Relaxed structures: SnC

The amount of N in SnC was varied, by putting it in place of one C atom (site 1 of 3) in cells of 24 and 12 atoms. In each cell the atoms and the lattice relaxed.

N substituting for C (site 1 of 3) in SnC (P3m1), 8.33% N, relaxed in PBEsol (Quantum ESPRESSO):
{"group": "P3m1", "cell": {"a": 7.086, "c": 9.015}, "sites": [["C", "1a", 0, 0, 0.3089], ["C", "1b", "1/3", "2/3", 0.6386], ["C", "3d", 0.3331, 0.1666, 0.6401], ["C", "3d", 0.5001, 0.0002, 0.3091], ["C", "3d", 0.5008, 0.0017, 0.1376], ["N", "1a", 0, 0, 0.1401], ["Sn", "1b", "1/3", "2/3", 0.398], ["Sn", "1c", "2/3", "1/3", 0.0414], ["Sn", "1c", "2/3", "1/3", 0.7252], ["Sn", "3d", 0.1669, 0.3338, 0.7241], ["Sn", "3d", 0.1691, 0.3382, 0.0401], ["Sn", "3d", 0.3333, 0.1667, 0.3984]]}

N substituting for C (site 1 of 3) in SnC (P3m1), 16.7% N, relaxed in PBEsol (Quantum ESPRESSO):
12
Lattice="3.5432 0 0 -1.7716 3.0685 0 0 0 18.1095" pbc="T T T"
Sn 0 0 0.369
N 1.772 1.023 1.333
C 1.772 1.023 2.843
Sn 0 2.046 3.623
C 0 2.046 5.796
Sn 0 0 6.56
Sn 0 0 9.406
C 1.772 1.023 10.271
C 1.772 1.023 11.808
Sn 0 2.046 12.645
C 0 2.046 14.824
Sn 0 0 15.596
